Monoclinic I3BrCl4 from first principles

I3BrCl4 was derived from ICl (P1) by replacing 25% of the I by Br in an ordered pattern.

The geometry is from rVV10 (our DFT code, 420 eV cutoff) under symmetry constraints. Values from the hybrid HSE06+D3(BJ) (our DFT code) and the machine-learned potential PET-OMat-S+D3(BJ) follow a separate relaxation.

Computing times, on virtual CPUs of a shared AMD EPYC server
Method | k-points | One run
rVV10 (our DFT code) | 4×4×4 | 57 s on 1 CPU
r2SCAN+D3(BJ) (VASP) | 4×4×4 | not given
MVS (VASP) | 4×4×4 | not given
HSE06+D3(BJ) (our DFT code) | 3×3×3 | 95 s on 1 CPU
PET-OMat-S+D3(BJ) | n/a | under 1 s on 1 CPU
One run is the wall time to compute the 8-atom cell from scratch, at fixed geometry with those k-points, plus any analysis of its bands, orbitals and charges, which differs between methods. Semilocal runs correct the energies, forces and stresses of HSE06+D3(BJ) (our DFT code) for a coarse k-mesh, and a single run's time leaves them out.

Spin-orbit coupling is left out of the properties listed below, though the crystal holds I. The formation energy's elemental references include the Br2 molecule and the I2 molecule. HSE06+D3(BJ) (our DFT code): In tests on layered crystals, this functional made a layer's own lattice about 1% too small, and put the layers about 3% too close. The HSE06+D3(BJ) k-mesh is coarse, which can put its gap about 0.05 eV off. The geometry comes from the rVV10 functional, which tends to make lattice constants too large, by up to about 3%.

The crystal is monoclinic (Pm). Its primitive cell in POSCAR format:
I3BrCl4
1.0
-2.9189 -5.5857 -0.0742
-3.5101 2.3838 -4.8008
4.7209 -2.4052 -4.646
Cl Br I
4 1 3
Direct
0.7411 0.6303 0.0002
0.2537 0.1048 0.5002
0.1793 0.3622 0.0002
0.6859 0.8434 0.5002
0.0094 0.0283 0.0002
0.4956 0.4967 0.5002
0.4 0.803 0.0002
0.9028 0.2972 0.5002

At 0 K, rVV10 finds no imaginary vibration at the zone centre, though PET-OMat-S+D3(BJ) finds a vibration that is very soft or unstable. Its rVV10 energy of mixing from ICl and BrCl in the Cm structure is +10 meV/atom.

Band gap (eV): rVV10 gives 1.09, HSE06+D3(BJ) gives 2.78
Formation energy (eV/atom): rVV10 gives −0.446, HSE06+D3(BJ) gives −0.359, PET-OMat-S+D3(BJ) gives −0.518
Volume per atom (Å³): rVV10 gives 35.49, HSE06+D3(BJ) gives 35.65, PET-OMat-S+D3(BJ) gives 35.41
Bulk modulus (GPa): rVV10 gives 12, HSE06+D3(BJ) gives 9, PET-OMat-S+D3(BJ) gives 9

In rVV10 the gap is indirect; the valence edge is mainly I p and Cl p; the conduction edge is mainly Cl p and Br p.